Trigonal BeMg3S3Se from first principles

BeMg3S3Se was built from BeZn3S3Se (R3m; itself made from BeZn3S4 by substitution) by replacing Zn by Mg.

We optimised the atoms and lattice with plane-wave PBEsol in VASP, keeping the symmetry. For comparison we relaxed it with the machine-learned potential PET-OMAD-S.

Computing times, on virtual CPUs of a shared server
Method | k-points | One run
PBEsol (VASP) | 7×7×7 | 2 min on 1 CPU
PET-OMAD-S | n/a | under 1 s on 1 CPU
One run is the wall time to compute the 8-atom cell from scratch, at fixed geometry with those k-points, plus any analysis of its bands, orbitals and charges, which differs between methods.

The formation energy's elemental references include the S8 molecule.

The crystal is trigonal (R3m). Its primitive cell in extended XYZ format, in Å:
8
Lattice="1.9429 3.3652 0 -3.8858 0 0 0 -2.2435 12.9666" pbc="T T T"
Be -1.943 1.122 3.217
S 0 0 7.165
S 0 2.243 3.814
S -1.943 1.122 1.147
Mg 0 0 0.262
Mg 0 0 9.593
Mg 0 2.243 6.257
Se -1.943 1.122 10.686

Be has 4 S at 2.07 to 2.32 Å.

Property | Method and value
Band gap (eV) | PBEsol gives 2.53
Formation energy (eV/atom) | PBEsol gives −1.182, PET-OMAD-S gives −1.193
Volume per atom (Å³) | PBEsol gives 21.20, PET-OMAD-S gives 21.17
Bulk modulus (GPa) | PET-OMAD-S gives 58
Harmonic-mean electron mass (m_e) | PBEsol gives 0.252
Harmonic-mean hole mass (m_e) | PBEsol gives 0.59

In PBEsol the gap is direct; the valence edge is mainly Se p; the conduction edge is mainly S s and Be s.

At 0 K, PET-OMAD-S finds no imaginary vibration in a supercell of 32 atoms.